MgSiPSb (Cc)

This crystal was derived from MgSiPAs (Cc) by replacing As by Sb.

Our DFT code relaxed the cell in r2SCAN, with our DFT code's soft PAW datasets, plane waves to 500 eV, Gaussian smearing of 0.02 eV. That geometry also served for the hybrid HSE06 (VASP) and PBEsol+SOC (VASP). A copy was also relaxed with PBEsol (our DFT code).

Computing times, on virtual CPUs of a shared AMD EPYC server
Method | k-points | One run
r2SCAN (our DFT code) | 5×5×5 | 72 s on 1 CPU
PBEsol (our DFT code) | 5×5×5 | 43 s on 1 CPU
PBEsol+SOC (VASP) | 5×5×5 | not given
rMS-RPBEl (VASP) | 5×5×5 | not given
HSE06 (VASP) | 3×3×3 | not given
DD-r2SCANH (VASP) | 3×3×3 | not given
One run is the wall time to compute the 8-atom cell from scratch, at fixed geometry with those k-points, plus any analysis of its bands, orbitals and charges, which differs between methods. One run of DD-r2SCANH (VASP) leaves out the run for its permittivity.

The formation energy's elemental references include orthorhombic P.

Monoclinic, Cc (No. 9), with a = 8.570 Å, b = 8.584 Å, c = 6.796 Å, β = 126.7°
Mg 4a (0.015, 0.146, 0.999)
Si 4a (0.476, 0.108, 0.001)
P 4a (0.383, 0.103, 0.251)
Sb 4a (0.347, 0.640, 0.249)

Mg has 2 P at 2.55 to 2.56 and 2 Sb at 2.81 to 2.84 Å; Si has 2 P at 2.27 to 2.28 and 2 Sb at 2.56 to 2.58 Å.

At 0 K, r2SCAN finds no imaginary vibration at the zone centre.

Property | Method and value
Band gap (eV) | r2SCAN gives 1.20, HSE06 gives 1.50, PBEsol gives 0.80, PBEsol+SOC gives 0.81
Formation energy (eV/atom) | r2SCAN gives −0.294, PBEsol gives −0.199
Volume per atom (Å³) | r2SCAN gives 25.06, PBEsol gives 24.80
Bulk modulus (GPa) | PBEsol gives 59
Harmonic-mean electron mass (m_e) | r2SCAN gives 0.345, PBEsol gives 0.343, PBEsol+SOC gives 0.342
Harmonic-mean hole mass (m_e) | PBEsol+SOC gives 0.25
Shear modulus (GPa) | PBEsol gives 24
Debye temperature from elasticity (K) | PBEsol gives 301

In r2SCAN the gap is direct; the valence edge is mainly Sb p and P p; the conduction edge is mainly Si p and Mg p.